Relaxed structures: Au6InGe

The Ge and In atoms of Au6InGe were arranged in different patterns on the sites that they share. All patterns used one cell of 16 atoms with 4 of these sites, and the atoms and the lattice relaxed.

Au6InGe (Fmmm), relaxed in r2SCAN (VASP):
{"group": "Fmmm", "cell": {"a": 7.208, "b": 7.283, "c": 11.249}, "sites": [["Au", "8i", 0, 0, 0.2529], ["Au", "16j", 0.25, 0.25, 0.1253], ["Ge", "4b", 0, 0, 0.5], ["In", "4a", 0, 0, 0]]}

Au6InGe (Fmmm), relaxed in PBEsol (GPAW):
{"group": "Fmmm", "cell": {"a": 7.086, "b": 7.19, "c": 11.327}, "sites": [["Au", "8i", 0, 0, 0.2518], ["Au", "16j", 0.25, 0.25, 0.1253], ["Ge", "4b", 0, 0, 0.5], ["In", "4a", 0, 0, 0]]}

Au6InGe (Pmmm), relaxed in r2SCAN (VASP):
{"group": "Pmmm", "cell": {"a": 3.657, "b": 5.609, "c": 7.208}, "sites": [["Au", "1e", 0, 0.5, 0], ["Au", "1g", 0, 0.5, 0.5], ["Au", "4v", 0.5, 0.2506, 0.245], ["Ge", "1a", 0, 0, 0], ["In", "1c", 0, 0, 0.5]]}

Au6InGe (Pmmm), relaxed in PBEsol (GPAW):
{"group": "Pmmm", "cell": {"a": 3.632, "b": 5.698, "c": 6.964}, "sites": [["Au", "1e", 0, 0.5, 0], ["Au", "1g", 0, 0.5, 0.5], ["Au", "4v", 0.5, 0.2507, 0.2452], ["Ge", "1a", 0, 0, 0], ["In", "1c", 0, 0, 0.5]]}

Au6InGe (Cmmm), relaxed in r2SCAN (VASP):
{"group": "Cmmm", "cell": {"a": 7.01, "b": 11.257, "c": 3.741}, "sites": [["Au", "4i", 0, 0.2486, 0], ["Au", "8q", 0.2429, 0.3748, 0.5], ["Ge", "2b", 0, 0.5, 0], ["In", "2a", 0, 0, 0]]}

Au6InGe (Cmmm), relaxed in PBEsol (GPAW):
{"group": "Cmmm", "cell": {"a": 6.853, "b": 11.474, "c": 3.665}, "sites": [["Au", "4i", 0, 0.2447, 0], ["Au", "8q", 0.2393, 0.3748, 0.5], ["Ge", "2b", 0, 0.5, 0], ["In", "2a", 0, 0, 0]]}
